Relaxed structures: InGa5N6

Films of InGa5N6 with (100) faces were cut to different thicknesses. Each has the bulk's composition, and bare surfaces. Indices refer to the conventional cell of the ordered crystal (C2). On the cubic axes of the simpler crystal in which Ga and In aren't told apart, (100) is of the type {110}. The in-plane lattice was held at the bulk's, and all atoms relaxed.

InGa5N6 (C2), relaxed in HSE06 (VASP):
{"group": "C2", "cell": {"a": 10.224, "b": 4.58, "c": 6.473, "beta": 108.34}, "sites": [["Ga", "2a", 0, 0.9966, 0], ["Ga", "4c", 0.1662, 0.5013, 0.3284], ["Ga", "4c", 0.1699, 0.4995, 0.8394], ["In", "2b", 0, 0.002, 0.5], ["N", "4c", 0.0024, 0.7317, 0.7662], ["N", "4c", 0.1662, 0.2464, 0.0822], ["N", "4c", 0.1784, 0.2718, 0.5897]]}

InGa5N6 (C2), relaxed in PBEsol (VASP):
{"group": "C2", "cell": {"a": 10.221, "b": 4.579, "c": 6.472, "beta": 108.33}, "sites": [["Ga", "2a", 0, 0.997, 0], ["Ga", "4c", 0.1663, 0.501, 0.3283], ["Ga", "4c", 0.1699, 0.4995, 0.8395], ["In", "2b", 0, 0.002, 0.5], ["N", "4c", 0.0023, 0.7312, 0.7667], ["N", "4c", 0.1662, 0.2464, 0.0821], ["N", "4c", 0.1788, 0.2724, 0.5899]]}

InGa5N6 (C2), relaxed in r2SCAN (VASP):
{"group": "C2", "cell": {"a": 10.245, "b": 4.591, "c": 6.486, "beta": 108.34}, "sites": [["Ga", "2a", 0, 0.9966, 0], ["Ga", "4c", 0.1662, 0.5013, 0.3283], ["Ga", "4c", 0.17, 0.4994, 0.8396], ["In", "2b", 0, 0.0021, 0.5], ["N", "4c", 0.0025, 0.7312, 0.7666], ["N", "4c", 0.1662, 0.2464, 0.0822], ["N", "4c", 0.1788, 0.2724, 0.5899]]}

The (100) surface of InGa5N6 (C2), 4.9 Å film, relaxed in HSE06 (VASP):
12
Lattice="4.5805 0 0 0 6.4742 0 0 0 16.4698" pbc="T T F"
N 3.674 1.629 6.484
N 3.471 4.866 6.613
Ga 4.42 3.285 6.774
Ga 4.42 6.447 6.774
In 2.341 1.629 8.235
N 1.15 3.349 8.235
Ga 2.323 4.866 8.235
N 1.15 6.384 8.235
Ga 4.42 3.285 9.696
Ga 4.42 6.447 9.696
N 3.471 4.866 9.857
N 3.674 1.629 9.985

The (100) surface of InGa5N6 (C2), 4.9 Å film, relaxed in PBEsol (VASP):
12
Lattice="4.5788 0 0 0 6.4723 0 0 0 16.4698" pbc="T T F"
N 3.663 1.629 6.454
N 3.46 4.865 6.597
Ga 4.419 3.283 6.774
Ga 4.419 6.446 6.774
In 2.354 1.629 8.235
N 1.155 3.349 8.235
Ga 2.334 4.865 8.235
N 1.155 6.381 8.235
Ga 4.419 3.283 9.696
Ga 4.419 6.446 9.696
N 3.46 4.865 9.872
N 3.663 1.629 10.015

The (100) surface of InGa5N6 (C2), 4.9 Å film, relaxed in r2SCAN (VASP):
12
Lattice="4.5904 0 0 0 6.4861 0 0 0 16.4698" pbc="T T F"
N 3.676 1.632 6.463
N 3.47 4.875 6.601
Ga 4.434 3.292 6.766
Ga 4.434 6.458 6.766
In 2.353 1.632 8.235
N 1.153 3.356 8.235
Ga 2.334 4.875 8.235
N 1.153 6.394 8.235
Ga 4.434 3.292 9.704
Ga 4.434 6.458 9.704
N 3.47 4.875 9.869
N 3.676 1.632 10.006

The (100) surface of InGa5N6 (C2), 9.7 Å film, relaxed in HSE06 (VASP):
24
Lattice="4.5805 0 0 0 6.4742 0 0 0 21.3212" pbc="T T F"
N 3.677 1.633 6.473
N 3.431 4.867 6.646
Ga 4.393 3.296 6.825
Ga 4.39 6.441 6.815
In 2.311 1.629 8.132
N 1.112 3.35 8.243
Ga 2.294 4.87 8.226
N 1.107 6.387 8.229
N 3.547 1.636 9.928
Ga 0.023 3.274 9.891
N 3.455 4.866 9.862
Ga 0.031 6.467 9.888
N 1.257 0.014 11.393
Ga 2.322 1.657 11.434
Ga 2.313 4.85 11.43
N 1.165 3.258 11.459
N 3.398 1.737 13.092
Ga 0.004 3.254 13.095
N 3.402 4.775 13.078
In 0.021 0.021 13.189
Ga 2.1 1.683 14.506
Ga 2.103 4.828 14.496
N 1.141 3.257 14.675
N 1.387 0.017 14.848

The (100) surface of InGa5N6 (C2), 9.7 Å film, relaxed in PBEsol (VASP):
24
Lattice="4.5788 0 0 0 6.4723 0 0 0 21.3212" pbc="T T F"
N 3.664 1.633 6.443
N 3.415 4.866 6.631
Ga 4.387 3.294 6.827
Ga 4.384 6.44 6.818
In 2.316 1.629 8.129
N 1.114 3.351 8.244
Ga 2.3 4.869 8.227
N 1.108 6.383 8.231
N 3.552 1.636 9.93
Ga 0.028 3.273 9.891
N 3.459 4.865 9.862
Ga 0.034 6.465 9.888
N 1.263 0.014 11.391
Ga 2.324 1.657 11.433
Ga 2.317 4.849 11.431
N 1.17 3.257 11.459
N 3.398 1.739 13.09
Ga 0.011 3.253 13.094
N 3.403 4.771 13.078
In 0.027 0.021 13.192
Ga 2.094 1.682 14.504
Ga 2.098 4.828 14.494
N 1.126 3.256 14.69
N 1.374 0.017 14.878

The (100) surface of InGa5N6 (C2), 9.7 Å film, relaxed in r2SCAN (VASP):
24
Lattice="4.5904 0 0 0 6.4861 0 0 0 21.3212" pbc="T T F"
N 3.68 1.636 6.445
N 3.427 4.875 6.628
Ga 4.405 3.303 6.813
Ga 4.401 6.451 6.802
In 2.32 1.632 8.122
N 1.114 3.358 8.239
Ga 2.303 4.879 8.222
N 1.108 6.396 8.226
N 3.558 1.639 9.927
Ga 0.026 3.28 9.889
N 3.465 4.875 9.86
Ga 0.032 6.478 9.886
N 1.262 0.014 11.394
Ga 2.328 1.661 11.435
Ga 2.321 4.86 11.432
N 1.169 3.265 11.461
N 3.404 1.743 13.096
Ga 0.008 3.26 13.099
N 3.41 4.782 13.082
In 0.024 0.022 13.2
Ga 2.105 1.688 14.519
Ga 2.109 4.837 14.508
N 1.131 3.264 14.693
N 1.385 0.017 14.876

The (100) surface of InGa5N6 (C2), 14.6 Å film, relaxed in HSE06 (VASP):
36
Lattice="4.5805 0 0 0 6.4742 0 0 0 26.1726" pbc="T T F"
N 3.667 1.635 6.473
N 3.422 4.866 6.645
Ga 4.385 3.296 6.828
Ga 4.379 6.442 6.806
In 2.303 1.63 8.136
N 1.103 3.35 8.249
Ga 2.286 4.87 8.227
N 1.099 6.387 8.217
N 3.537 1.639 9.932
Ga 0.012 3.275 9.894
N 3.444 4.865 9.863
Ga 0.019 6.468 9.867
N 1.266 0.016 11.358
Ga 2.309 4.844 11.445
Ga 2.318 1.668 11.454
N 1.149 3.26 11.473
In 0.026 0.021 13.086
N 3.369 1.737 13.097
Ga 0.002 3.258 13.086
N 3.369 4.779 13.076
Ga 2.309 1.672 14.727
N 1.149 3.256 14.7
Ga 2.318 4.849 14.719
N 1.266 0.026 14.814
N 3.537 4.878 16.24
Ga 0.019 0.049 16.305
N 3.444 1.651 16.31
Ga 0.012 3.242 16.278
Ga 2.286 1.646 17.946
N 1.103 3.166 17.924
N 1.099 0.129 17.955
In 2.303 4.886 18.037
Ga 4.385 3.22 19.344
Ga 4.379 0.074 19.366
N 3.422 1.65 19.528
N 3.667 4.881 19.699

The (100) surface of InGa5N6 (C2), 14.6 Å film, relaxed in PBEsol (VASP):
36
Lattice="4.5788 0 0 0 6.4723 0 0 0 26.1726" pbc="T T F"
N 3.651 1.636 6.444
N 3.404 4.865 6.631
Ga 4.377 3.295 6.832
Ga 4.37 6.441 6.81
In 2.307 1.63 8.134
Ga 2.29 4.869 8.229
N 1.098 6.383 8.219
N 1.103 3.352 8.251
N 3.54 1.638 9.935
Ga 0.015 3.274 9.895
N 3.446 4.864 9.864
Ga 0.021 6.466 9.868
N 1.272 0.016 11.356
Ga 2.312 4.842 11.446
Ga 2.319 1.668 11.453
N 1.152 3.259 11.474
In 0.029 0.021 13.086
N 3.369 1.74 13.096
Ga 0.007 3.257 13.086
N 3.369 4.774 13.077
Ga 2.312 1.672 14.726
N 1.152 3.255 14.699
Ga 2.319 4.847 14.719
N 1.272 0.026 14.817
N 3.54 4.876 16.237
Ga 0.021 0.048 16.304
N 3.446 1.65 16.309
Ga 0.015 3.24 16.278
Ga 2.29 1.645 17.944
N 1.103 3.163 17.922
N 1.098 0.131 17.954
In 2.307 4.884 18.039
Ga 4.377 3.22 19.341
Ga 4.37 0.073 19.363
N 3.404 1.65 19.542
N 3.651 4.879 19.729

The (100) surface of InGa5N6 (C2), 14.6 Å film, relaxed in r2SCAN (VASP):
36
Lattice="4.5904 0 0 0 6.4861 0 0 0 26.1726" pbc="T T F"
N 3.666 1.639 6.44
N 3.414 4.876 6.622
Ga 4.393 3.305 6.809
Ga 4.386 6.453 6.79
In 2.31 1.634 8.12
N 1.103 3.359 8.239
Ga 2.292 4.88 8.217
N 1.098 6.398 8.209
N 3.548 1.643 9.925
Ga 0.015 3.283 9.886
N 3.454 4.875 9.855
Ga 0.021 6.48 9.862
N 1.274 0.016 11.352
Ga 2.326 1.673 11.448
Ga 2.318 4.853 11.441
N 1.153 3.267 11.469
In 0.029 0.021 13.086
N 3.377 1.743 13.096
Ga 0.006 3.264 13.086
N 3.377 4.785 13.077
Ga 2.318 1.675 14.731
N 1.153 3.261 14.704
Ga 2.326 4.856 14.725
N 1.274 0.026 14.82
N 3.548 4.885 16.247
Ga 0.021 0.048 16.311
N 3.454 1.653 16.318
Ga 0.015 3.246 16.286
N 1.103 3.169 17.934
N 1.098 0.13 17.964
Ga 2.292 1.648 17.955
In 2.31 4.894 18.052
Ga 4.386 0.075 19.382
Ga 4.393 3.224 19.363
N 3.414 1.652 19.55
N 3.666 4.889 19.732
